Relaxed structures: Li3CrS4

In Li3CrS4, every Cr atom was replaced by V or Nb. Each began in the structure of Li3CrS4, and the atoms and the lattice relaxed within its symmetry.

Li3CrS4 (P-43m), spin-polarized, relaxed in PBEsol (our DFT code):
{"group": "P-43m", "cell": {"a": 5.851}, "sites": [["Cr", "1a", 0, 0, 0], ["Li", "3d", 0, 0, 0.5], ["S", "4e", 0.2085, 0.2085, 0.2085]]}

Li3CrS4 (P-43m), spin-polarized, relaxed in LDA (VASP):
{"group": "P-43m", "cell": {"a": 5.707}, "sites": [["Cr", "1a", 0, 0, 0], ["Li", "3d", 0, 0, 0.5], ["S", "4e", 0.2125, 0.2125, 0.2125]]}

Li3CrS4 (P-43m), spin-polarized, relaxed in r2SCAN (our DFT code):
{"group": "P-43m", "cell": {"a": 5.895}, "sites": [["Cr", "1a", 0, 0, 0], ["Li", "3d", 0, 0, 0.5], ["S", "4e", 0.2079, 0.2079, 0.2079]]}

Li3CrS4 (P-43m), spin-polarized, relaxed in BLYP (SIESTA):
{"group": "P-43m", "cell": {"a": 6.096}, "sites": [["Cr", "1a", 0, 0, 0], ["Li", "3d", 0, 0, 0.5], ["S", "4e", 0.2047, 0.2047, 0.2047]]}

Li3VS4 (P-43m), relaxed in PBEsol (our DFT code):
{"group": "P-43m", "cell": {"a": 5.888}, "sites": [["Li", "3d", 0, 0, 0.5], ["S", "4e", 0.2101, 0.2101, 0.2101], ["V", "1a", 0, 0, 0]]}

Li3VS4 (P-43m), relaxed in LDA (VASP):
{"group": "P-43m", "cell": {"a": 5.747}, "sites": [["Li", "3d", 0, 0, 0.5], ["S", "4e", 0.214, 0.214, 0.214], ["V", "1a", 0, 0, 0]]}

Li3VS4 (P-43m), relaxed in r2SCAN (our DFT code):
{"group": "P-43m", "cell": {"a": 5.932}, "sites": [["Li", "3d", 0, 0, 0.5], ["S", "4e", 0.209, 0.209, 0.209], ["V", "1a", 0, 0, 0]]}

Li3VS4 (P-43m), relaxed in BLYP (SIESTA):
{"group": "P-43m", "cell": {"a": 6.121}, "sites": [["Li", "3d", 0, 0, 0.5], ["S", "4e", 0.2065, 0.2065, 0.2065], ["V", "1a", 0, 0, 0]]}

Li3NbS4 (P-43m), relaxed in PBEsol (our DFT code):
{"group": "P-43m", "cell": {"a": 6.018}, "sites": [["Li", "3d", 0, 0, 0.5], ["Nb", "1a", 0, 0, 0], ["S", "4e", 0.2174, 0.2174, 0.2174]]}

Li3NbS4 (P-43m), relaxed in LDA (VASP):
{"group": "P-43m", "cell": {"a": 5.875}, "sites": [["Li", "3d", 0, 0, 0.5], ["Nb", "1a", 0, 0, 0], ["S", "4e", 0.2218, 0.2218, 0.2218]]}

Li3NbS4 (P-43m), relaxed in BLYP (SIESTA):
{"group": "P-43m", "cell": {"a": 6.261}, "sites": [["Li", "3d", 0, 0, 0.5], ["Nb", "1a", 0, 0, 0], ["S", "4e", 0.213, 0.213, 0.213]]}

Li3NbS4 (P-43m), held on the lattice of Li3CrS4, relaxed in PBEsol (our DFT code):
{"group": "P-43m", "cell": {"a": 5.851}, "sites": [["Li", "3d", 0, 0, 0.5], ["Nb", "1a", 0, 0, 0], ["S", "4e", 0.2234, 0.2234, 0.2234]]}

Li3NbS4 (P-43m), held on the lattice of Li3CrS4, relaxed in LDA (VASP):
{"group": "P-43m", "cell": {"a": 5.708}, "sites": [["Li", "3d", 0, 0, 0.5], ["Nb", "1a", 0, 0, 0], ["S", "4e", 0.2282, 0.2282, 0.2282]]}

Li3NbS4 (P-43m), held on the lattice of Li3CrS4, relaxed in r2SCAN (our DFT code):
{"group": "P-43m", "cell": {"a": 5.895}, "sites": [["Li", "3d", 0, 0, 0.5], ["Nb", "1a", 0, 0, 0], ["S", "4e", 0.2223, 0.2223, 0.2223]]}

Li3NbS4 (P-43m), held on the lattice of Li3CrS4, relaxed in BLYP (SIESTA):
{"group": "P-43m", "cell": {"a": 6.096}, "sites": [["Li", "3d", 0, 0, 0.5], ["Nb", "1a", 0, 0, 0], ["S", "4e", 0.2185, 0.2185, 0.2185]]}
